Relaxed structures: InAlN2

Biaxial strain was applied to InAlN2 in the (001) plane. Positive strain is tensile. Indices refer to the conventional cell of the ordered crystal (Pmn21). The atoms and the rest of the lattice relaxed, so that the only stress is the imposed one.

InAlN2 (Pmn21), -3% biaxial strain in the (001) plane, relaxed in PBE (VASP):
{"group": "Pmn2_1", "cell": {"a": 3.223, "b": 5.722, "c": 5.447}, "sites": [["Al", "2a", 0, 0.4203, 0.4986], ["In", "2a", 0, 0.1007, 0.0068], ["N", "2a", 0, 0.1119, 0.399], ["N", "2a", 0, 0.4501, 0.8555]]}

InAlN2 (Pmn21), -1.5% biaxial strain in the (001) plane, relaxed in PBE (VASP):
{"group": "Pmn2_1", "cell": {"a": 3.273, "b": 5.811, "c": 5.392}, "sites": [["Al", "2a", 0, 0.4202, 0.4983], ["In", "2a", 0, 0.0997, 0.002], ["N", "2a", 0, 0.1126, 0.4011], ["N", "2a", 0, 0.4502, 0.8586]]}

InAlN2 (Pmn21), +1.5% biaxial strain in the (001) plane, relaxed in PBE (VASP):
{"group": "Pmn2_1", "cell": {"a": 3.373, "b": 5.988, "c": 5.28}, "sites": [["Al", "2a", 0, 0.4199, 0.4973], ["In", "2a", 0, 0.0979, 0.9928], ["N", "2a", 0, 0.1136, 0.4057], ["N", "2a", 0, 0.4502, 0.8642]]}

InAlN2 (Pmn21), +3% biaxial strain in the (001) plane, relaxed in PBE (VASP):
{"group": "Pmn2_1", "cell": {"a": 3.422, "b": 6.076, "c": 5.219}, "sites": [["Al", "2a", 0, 0.4198, 0.4966], ["In", "2a", 0, 0.0973, 0.9881], ["N", "2a", 0, 0.1139, 0.4084], ["N", "2a", 0, 0.4504, 0.8669]]}

InAlN2 (Pmn21), +3% biaxial strain in the (001) plane, other dimensions held, relaxed in PBE (VASP):
{"group": "Pmn2_1", "cell": {"a": 3.422, "b": 6.076, "c": 5.337}, "sites": [["Al", "2a", 0, 0.4197, 0.4975], ["In", "2a", 0, 0.0962, 0.9932], ["N", "2a", 0, 0.114, 0.405], ["N", "2a", 0, 0.449, 0.8643]]}
